Crystal record: Zn2Ge2Bi3As (C2)

This crystal was derived from Zn2Sn2P3As (C2) by replacing P by Bi, then replacing Sn by Ge.

How was it computed?
Our DFT code relaxed the cell in r2SCAN, with our DFT code's soft PAW datasets, plane waves to 500 eV, Gaussian smearing of 0.1 eV. A copy was also relaxed with the hybrid HSEsol+SOC (our DFT code), PBEsol (our DFT code) and the machine-learned potential PET-OMAD-S.

Computing times, on virtual CPUs of a shared AMD EPYC server
Method | k-points | One run
r2SCAN (our DFT code) | 6×6×6 | 2.2 min on 1 CPU
PBEsol (our DFT code) | 6×6×6 | 1.8 min on 1 CPU
LAK (VASP) | 6×6×6 | not given
HSE06 (our DFT code) | 5×5×5 | 77 s on 4 CPUs
HSEsol+SOC (our DFT code) | 5×5×5 | 4.7 min on 16 CPUs
PET-OMAD-S | n/a | under 1 s on 1 CPU
One run is the wall time to compute the 8-atom cell from scratch, at fixed geometry with those k-points, plus any analysis of its bands, orbitals and charges, which differs between methods.

HSEsol+SOC tends to make a metal's bands too wide and its moments too large, so a GGA is often nearer to measurement. HSEsol is HSE06's screened hybrid on PBEsol in place of PBE. The density of states is a broadened average over interpolated bands, and can be 20% or more from the value at the Fermi level itself.

Where are the atoms?
{"space_group": "C2 (No. 5)", "abc_angstrom": [13.614, 6.202, 6.124], "angles": [90, 115.88, 90], "sites": [["Bi", "2b", 0, 0.2416, 0.5], ["Bi", "4c", 0.2494, 0.2494, 0.2644], ["Zn", "4c", 0.1136, 0.9719, 0.3355], ["As", "2a", 0, 0.7356, 0], ["Ge", "4c", 0.3787, 0.0109, 0.1157]]}

What does the calculation predict?
Property | r2SCAN | HSEsol+SOC | PBEsol | PET-OMAD-S
Formation energy (eV/atom) | 0.056 | n/a | 0.117 | 0.118
Volume per atom (Å³) | 29.07 | 28.45 | 28.69 | 28.67
Bulk modulus (GPa) | n/a | n/a | 48 | 46
Density of states at E_F (states/eV per atom) | 0.04 | 0.05 | 0.08 | n/a
Shear modulus (GPa) | n/a | n/a | 21 | 18
Debye temperature from elasticity (K) | n/a | n/a | 188 | 174
Highest phonon at Γ (cm⁻¹) | 232 | n/a | 231 | 233

It has no band gap in r2SCAN. It has none in HSEsol+SOC either.

What is known of its stability?
At 0 K, r2SCAN finds no imaginary vibration at the zone centre. In r2SCAN it is unstable against its elements.